Relaxed structures: PbGe11

In PbGe11, one Pb atom in 4 was replaced by Al or Sb. All runs used one cell of 48 atoms, in which the atoms and the lattice relaxed.

Al substituting for Pb in PbGe11 (P3m1), 1 in 4, relaxed in PBEsol:
{"group": "P3m1", "cell": {"a": 8.076, "c": 20.196}, "sites": [["Al", "1a", 0, 0, 0.0274], ["Ge", "1a", 0, 0, 0.151], ["Ge", "1a", 0, 0, 0.3592], ["Ge", "1a", 0, 0, 0.4815], ["Ge", "1a", 0, 0, 0.6821], ["Ge", "1a", 0, 0, 0.8039], ["Ge", "1b", "1/3", "2/3", 0.1946], ["Ge", "1b", "1/3", "2/3", 0.3175], ["Ge", "1b", "1/3", "2/3", 0.5214], ["Ge", "1b", "1/3", "2/3", 0.644], ["Ge", "1b", "1/3", "2/3", 0.8478], ["Ge", "1b", "1/3", "2/3", 0.9689], ["Ge", "3d", 0.0001, 0.5, 0.8069], ["Ge", "3d", 0.0002, 0.5001, 0.3581], ["Ge", "3d", 0.0004, 0.5002, 0.4805], ["Ge", "3d", 0.301, 0.1505, 0.9674], ["Ge", "3d", 0.3293, 0.1646, 0.1957], ["Ge", "3d", 0.331, 0.1655, 0.8466], ["Ge", "3d", 0.3324, 0.1662, 0.3182], ["Ge", "3d", 0.3342, 0.1671, 0.5209], ["Ge", "3d", 0.3343, 0.1671, 0.6433], ["Ge", "3d", 0.5002, 0.0003, 0.6843], ["Ge", "3d", 0.501, 0.002, 0.1563], ["Pb", "3d", 0.5068, 0.0136, 0.022]]}

Al substituting for Pb in PbGe11 (P3m1), 1 in 4, relaxed in r2SCAN:
{"group": "P3m1", "cell": {"a": 8.076, "c": 20.221}, "sites": [["Al", "1a", 0, 0, 0.0255], ["Ge", "1a", 0, 0, 0.1495], ["Ge", "1a", 0, 0, 0.3589], ["Ge", "1a", 0, 0, 0.4811], ["Ge", "1a", 0, 0, 0.6829], ["Ge", "1a", 0, 0, 0.8046], ["Ge", "1b", "1/3", "2/3", 0.195], ["Ge", "1b", "1/3", "2/3", 0.3177], ["Ge", "1b", "1/3", "2/3", 0.5214], ["Ge", "1b", "1/3", "2/3", 0.6439], ["Ge", "1b", "1/3", "2/3", 0.8474], ["Ge", "1b", "1/3", "2/3", 0.9681], ["Ge", "3d", 0.0002, 0.5001, 0.4805], ["Ge", "3d", 0.3044, 0.1522, 0.9679], ["Ge", "3d", 0.3287, 0.1643, 0.1953], ["Ge", "3d", 0.3314, 0.1657, 0.8473], ["Ge", "3d", 0.3324, 0.1662, 0.3178], ["Ge", "3d", 0.3339, 0.167, 0.5211], ["Ge", "3d", 0.334, 0.167, 0.6433], ["Ge", "3d", 0.5, 0, 0.3581], ["Ge", "3d", 0.5002, 0.0003, 0.6845], ["Ge", "3d", 0.5002, 0.0004, 0.807], ["Ge", "3d", 0.5008, 0.0016, 0.1564], ["Pb", "3d", 0.5053, 0.0106, 0.0222]]}

Sb substituting for Pb in PbGe11 (P3m1), 1 in 4, relaxed in PBEsol:
{"group": "P3m1", "cell": {"a": 8.128, "c": 20.233}, "sites": [["Ge", "1a", 0, 0, 0.1551], ["Ge", "1a", 0, 0, 0.3594], ["Ge", "1a", 0, 0, 0.4816], ["Ge", "1a", 0, 0, 0.6822], ["Ge", "1a", 0, 0, 0.8045], ["Ge", "1b", "1/3", "2/3", 0.1989], ["Ge", "1b", "1/3", "2/3", 0.3208], ["Ge", "1b", "1/3", "2/3", 0.5206], ["Ge", "1b", "1/3", "2/3", 0.6434], ["Ge", "1b", "1/3", "2/3", 0.842], ["Ge", "1b", "1/3", "2/3", 0.9625], ["Ge", "3d", 0.0013, 0.5006, 0.1594], ["Ge", "3d", 0.3314, 0.1657, 0.8448], ["Ge", "3d", 0.3318, 0.1659, 0.3191], ["Ge", "3d", 0.3329, 0.1665, 0.1963], ["Ge", "3d", 0.3336, 0.1668, 0.6431], ["Ge", "3d", 0.3336, 0.1668, 0.5207], ["Ge", "3d", 0.3385, 0.1693, 0.9668], ["Ge", "3d", 0.5001, 0.0003, 0.4811], ["Ge", "3d", 0.5003, 0.0006, 0.6828], ["Ge", "3d", 0.5004, 0.0007, 0.3585], ["Ge", "3d", 0.5008, 0.0015, 0.8052], ["Pb", "3d", 0.0085, 0.5042, 0.0256], ["Sb", "1a", 0, 0, 0.0191]]}

Sb substituting for Pb in PbGe11 (P3m1), 1 in 4, relaxed in r2SCAN:
{"group": "P3m1", "cell": {"a": 8.137, "c": 20.254}, "sites": [["Ge", "1a", 0, 0, 0.1557], ["Ge", "1a", 0, 0, 0.3591], ["Ge", "1a", 0, 0, 0.4814], ["Ge", "1a", 0, 0, 0.6825], ["Ge", "1a", 0, 0, 0.8047], ["Ge", "1b", "1/3", "2/3", 0.1984], ["Ge", "1b", "1/3", "2/3", 0.3203], ["Ge", "1b", "1/3", "2/3", 0.5208], ["Ge", "1b", "1/3", "2/3", 0.6436], ["Ge", "1b", "1/3", "2/3", 0.8431], ["Ge", "1b", "1/3", "2/3", 0.9636], ["Ge", "3d", 0.0011, 0.5005, 0.1588], ["Ge", "3d", 0.3317, 0.1658, 0.8449], ["Ge", "3d", 0.3322, 0.1661, 0.319], ["Ge", "3d", 0.3336, 0.1668, 0.5209], ["Ge", "3d", 0.3336, 0.1668, 0.6433], ["Ge", "3d", 0.3337, 0.1669, 0.1963], ["Ge", "3d", 0.3372, 0.1686, 0.9668], ["Ge", "3d", 0.5001, 0.0002, 0.481], ["Ge", "3d", 0.5002, 0.0004, 0.6831], ["Ge", "3d", 0.5002, 0.0004, 0.3586], ["Ge", "3d", 0.5004, 0.0008, 0.8054], ["Pb", "3d", 0.0071, 0.5036, 0.0247], ["Sb", "1a", 0, 0, 0.0189]]}
